Relaxed structures: LuVIn

Biaxial strain was applied to LuVIn in the (010) plane. Positive strain is tensile. Indices refer to the conventional cell of the ordered crystal (Fmm2). On the tetragonal axes of the simpler crystal in which Lu and In aren't told apart, (010) is of the type {110}. The atoms and the rest of the lattice relaxed, so that the only stress is the imposed one.

LuVIn (Fmm2), -1.5% biaxial strain in the (010) plane, spin-polarized, relaxed in PBEsol:
{"group": "Fmm2", "cell": {"a": 4.742, "b": 4.874, "c": 10.47}, "sites": [["In", "4a", 0, 0, 0.9844], ["Lu", "4a", 0, 0, 0.6767], ["V", "4a", 0, 0, 0.3389]]}

LuVIn (Fmm2), -0.75% biaxial strain in the (010) plane, spin-polarized, relaxed in PBEsol:
{"group": "Fmm2", "cell": {"a": 4.778, "b": 4.852, "c": 10.55}, "sites": [["In", "4a", 0, 0, 0.9841], ["Lu", "4a", 0, 0, 0.6769], ["V", "4a", 0, 0, 0.339]]}

LuVIn (Fmm2), +0.75% biaxial strain in the (010) plane, spin-polarized, relaxed in PBEsol:
{"group": "Fmm2", "cell": {"a": 4.81, "b": 4.85, "c": 10.709}, "sites": [["In", "4a", 0, 0, 0.0165], ["Lu", "4a", 0, 0, 0.3226], ["V", "4a", 0, 0, 0.6609]]}

LuVIn (Fmm2), +1.5% biaxial strain in the (010) plane, spin-polarized, relaxed in PBEsol:
{"group": "Fmm2", "cell": {"a": 4.789, "b": 4.886, "c": 10.789}, "sites": [["In", "4a", 0, 0, 0.0168], ["Lu", "4a", 0, 0, 0.3224], ["V", "4a", 0, 0, 0.6609]]}

LuVIn (Fmm2), +1.5% biaxial strain in the (010) plane, other dimensions held, spin-polarized, relaxed in PBEsol:
{"group": "Fmm2", "cell": {"a": 4.831, "b": 4.886, "c": 10.789}, "sites": [["In", "4a", 0, 0, 0.0168], ["Lu", "4a", 0, 0, 0.3224], ["V", "4a", 0, 0, 0.6608]]}
